Crystal record: HfTi2N2O3 (Cm)

The starting structure is that of Ti3N2O3 (Cmcm), with 1/3 of the Ti replaced by Hf in one ordered arrangement.

Method
Our DFT code relaxed the cell in HSE06, with our DFT code's soft PAW datasets, plane waves to 420 eV, Gaussian smearing of 0.1 eV. A copy was also relaxed with r2SCAN (our DFT code) and the machine-learned potential SevenNet-0.

Computing times, on virtual CPUs of a shared Intel Xeon server
Method | k-points | One run
HSE06 (our DFT code) | 9×9×3 | 3 min on 8 CPUs
r2SCAN (our DFT code) | 9×9×3 | 3.9 min on 2 CPUs
MGGAC (VASP) | 9×9×3 | not given
revTPSS (VASP) | 9×9×3 | not given
HISS (our DFT code) | 5×5×2 | 3.2 min on 2 CPUs
SevenNet-0 | n/a | under 1 s on 1 CPU
PBEsol+DMFT (w2dynamics) | 10×10×4 | not given
One run is the wall time to compute the 16-atom cell from scratch, at fixed geometry with those k-points, plus any analysis of its bands, orbitals and charges, which differs between methods. DMFT's k-points and times are for primitive cells, which can have fewer atoms, and one run covers its bands and all the iterations of its loop.

Structure
The crystal is monoclinic, Cm (No. 8), with a = 9.993 Å, b = 3.872 Å, c = 10.140 Å, β = 90.6°. Its sites are N 2a (0.689, 0, 0.4065), 2a (0.695, 0, 0.0818), 2a (0.293, 0, 0.5668), 2a (0.305, 0, 0.9395); O 2a (0.762, 0, 0.7545), 2a (0.956, 0, 0.1193), 2a (0.957, 0, 0.3738), 2a (0.042, 0, 0.8918), 2a (0.251, 0, 0.2479), 2a (0.047, 0, 0.6096); Ti 2a (0.801, 0, 0.2498), 2a (0.858, 0, 0.9643), 2a (0.148, 0, 0.0567), 2a (0.144, 0, 0.4340); Hf 2a (0.857, 0, 0.5491), 2a (0.193, 0, 0.7547).

Properties
Property | HSE06 | r2SCAN | SevenNet-0
Band gap (eV) | 3.00 | 2.04 | n/a
Formation energy (eV/atom) | −2.587 | −2.704 | −2.504
Volume per atom (Å³) | 12.26 | 12.32 | 12.62
Bulk modulus (GPa) | n/a | n/a | 157
Harmonic-mean electron mass (m_e) | n/a | 1.249 | n/a
Harmonic-mean hole mass (m_e) | n/a | 0.96 | n/a

In HSE06 the gap is indirect. Dynamical mean-field theory (PBEsol+DMFT in w2dynamics; U = 4.6 eV and J = 0.57 eV on Ti d; a static U of 6 eV on N p and 8 eV on O p) describes the paramagnet at 600 K. Such results depend on U and J, and a gap is typically 0.6 eV off. The paramagnet is an insulator, whose states are 9% Ti d just below the gap and 89% just above. It has a gap of about 2.7 eV and no large unscreened d moment.

Stability
At 0 K, SevenNet-0 finds no imaginary vibration in a supercell of 64 atoms.